Relaxed structures: InGaZnO4

Hydrostatic pressure was applied to InGaZnO4. The atoms and the lattice relaxed at each pressure.

InGaZnO4 (R3m), relaxed in r2SCAN+D3(BJ)-ATM (our DFT code):
{"group": "R3m", "cell": {"a": 3.305, "c": 25.711}, "sites": [["Ga", "3a", 0, 0, 0.5687], ["In", "3a", 0, 0, 0.7847], ["O", "3a", 0, 0, 0.0768], ["O", "3a", 0, 0, 0.493], ["O", "3a", 0, 0, 0.6452], ["O", "3a", 0, 0, 0.9027], ["Zn", "3a", 0, 0, 0.0004]]}

InGaZnO4 (R3m), at 2.5 GPa, relaxed in r2SCAN (our DFT code):
{"group": "R3m", "cell": {"a": 3.296, "c": 25.643}, "sites": [["Ga", "3a", 0, 0, 0.4312], ["In", "3a", 0, 0, 0.2154], ["O", "3a", 0, 0, 0.0973], ["O", "3a", 0, 0, 0.3548], ["O", "3a", 0, 0, 0.507], ["O", "3a", 0, 0, 0.9233], ["Zn", "3a", 0, 0, 0.9996]]}

InGaZnO4 (R3m), at 2.5 GPa, relaxed in PBEsol (our DFT code):
{"group": "R3m", "cell": {"a": 3.3, "c": 25.625}, "sites": [["Ga", "3a", 0, 0, 0.4312], ["In", "3a", 0, 0, 0.2155], ["O", "3a", 0, 0, 0.0972], ["O", "3a", 0, 0, 0.3545], ["O", "3a", 0, 0, 0.5071], ["O", "3a", 0, 0, 0.9234], ["Zn", "3a", 0, 0, 0.9997]]}

InGaZnO4 (R3m), at 2.5 GPa, relaxed in LDA (VASP):
{"group": "R3m", "cell": {"a": 3.272, "c": 25.428}, "sites": [["Ga", "3a", 0, 0, 0.4312], ["In", "3a", 0, 0, 0.2155], ["O", "3a", 0, 0, 0.0972], ["O", "3a", 0, 0, 0.3545], ["O", "3a", 0, 0, 0.5071], ["O", "3a", 0, 0, 0.9235], ["Zn", "3a", 0, 0, 0.9996]]}

InGaZnO4 (R3m), at 2.5 GPa, relaxed in r2SCAN+D3(BJ)-ATM (our DFT code):
{"group": "R3m", "cell": {"a": 3.29, "c": 25.592}, "sites": [["Ga", "3a", 0, 0, 0.5688], ["In", "3a", 0, 0, 0.7846], ["O", "3a", 0, 0, 0.0767], ["O", "3a", 0, 0, 0.493], ["O", "3a", 0, 0, 0.6453], ["O", "3a", 0, 0, 0.9027], ["Zn", "3a", 0, 0, 0.0003]]}

InGaZnO4 (R3m), at 5 GPa, relaxed in r2SCAN (our DFT code):
{"group": "R3m", "cell": {"a": 3.283, "c": 25.529}, "sites": [["Ga", "3a", 0, 0, 0.5688], ["In", "3a", 0, 0, 0.7846], ["O", "3a", 0, 0, 0.0767], ["O", "3a", 0, 0, 0.493], ["O", "3a", 0, 0, 0.6453], ["O", "3a", 0, 0, 0.9027], ["Zn", "3a", 0, 0, 0.0003]]}

InGaZnO4 (R3m), at 5 GPa, relaxed in PBEsol (our DFT code):
{"group": "R3m", "cell": {"a": 3.285, "c": 25.507}, "sites": [["Ga", "3a", 0, 0, 0.4312], ["In", "3a", 0, 0, 0.2155], ["O", "3a", 0, 0, 0.0972], ["O", "3a", 0, 0, 0.3544], ["O", "3a", 0, 0, 0.5071], ["O", "3a", 0, 0, 0.9235], ["Zn", "3a", 0, 0, 0.9997]]}

InGaZnO4 (R3m), at 5 GPa, relaxed in LDA (VASP):
{"group": "R3m", "cell": {"a": 3.259, "c": 25.322}, "sites": [["Ga", "3a", 0, 0, 0.4312], ["In", "3a", 0, 0, 0.2156], ["O", "3a", 0, 0, 0.0972], ["O", "3a", 0, 0, 0.3544], ["O", "3a", 0, 0, 0.5071], ["O", "3a", 0, 0, 0.9235], ["Zn", "3a", 0, 0, 0.9996]]}

InGaZnO4 (R3m), at 5 GPa, relaxed in r2SCAN+D3(BJ)-ATM (our DFT code):
{"group": "R3m", "cell": {"a": 3.277, "c": 25.48}, "sites": [["Ga", "3a", 0, 0, 0.4312], ["In", "3a", 0, 0, 0.2154], ["O", "3a", 0, 0, 0.0973], ["O", "3a", 0, 0, 0.3546], ["O", "3a", 0, 0, 0.507], ["O", "3a", 0, 0, 0.9234], ["Zn", "3a", 0, 0, 0.9997]]}

InGaZnO4 (R3m), at 10 GPa, relaxed in r2SCAN (our DFT code):
{"group": "R3m", "cell": {"a": 3.258, "c": 25.319}, "sites": [["Ga", "3a", 0, 0, 0.5689], ["In", "3a", 0, 0, 0.7845], ["O", "3a", 0, 0, 0.0765], ["O", "3a", 0, 0, 0.4931], ["O", "3a", 0, 0, 0.6455], ["O", "3a", 0, 0, 0.9027], ["Zn", "3a", 0, 0, 0.0003]]}

InGaZnO4 (R3m), at 10 GPa, relaxed in PBEsol (our DFT code):
{"group": "R3m", "cell": {"a": 3.259, "c": 25.289}, "sites": [["Ga", "3a", 0, 0, 0.4311], ["In", "3a", 0, 0, 0.2156], ["O", "3a", 0, 0, 0.0972], ["O", "3a", 0, 0, 0.3542], ["O", "3a", 0, 0, 0.5071], ["O", "3a", 0, 0, 0.9236], ["Zn", "3a", 0, 0, 0.9998]]}

InGaZnO4 (R3m), at 10 GPa, relaxed in LDA (VASP):
{"group": "R3m", "cell": {"a": 3.234, "c": 25.125}, "sites": [["Ga", "3a", 0, 0, 0.5689], ["In", "3a", 0, 0, 0.7843], ["O", "3a", 0, 0, 0.0763], ["O", "3a", 0, 0, 0.493], ["O", "3a", 0, 0, 0.6458], ["O", "3a", 0, 0, 0.9028], ["Zn", "3a", 0, 0, 0.0003]]}

InGaZnO4 (R3m), at 10 GPa, relaxed in r2SCAN+D3(BJ)-ATM (our DFT code):
{"group": "R3m", "cell": {"a": 3.253, "c": 25.273}, "sites": [["Ga", "3a", 0, 0, 0.4311], ["In", "3a", 0, 0, 0.2155], ["O", "3a", 0, 0, 0.0973], ["O", "3a", 0, 0, 0.3544], ["O", "3a", 0, 0, 0.5069], ["O", "3a", 0, 0, 0.9235], ["Zn", "3a", 0, 0, 0.9997]]}
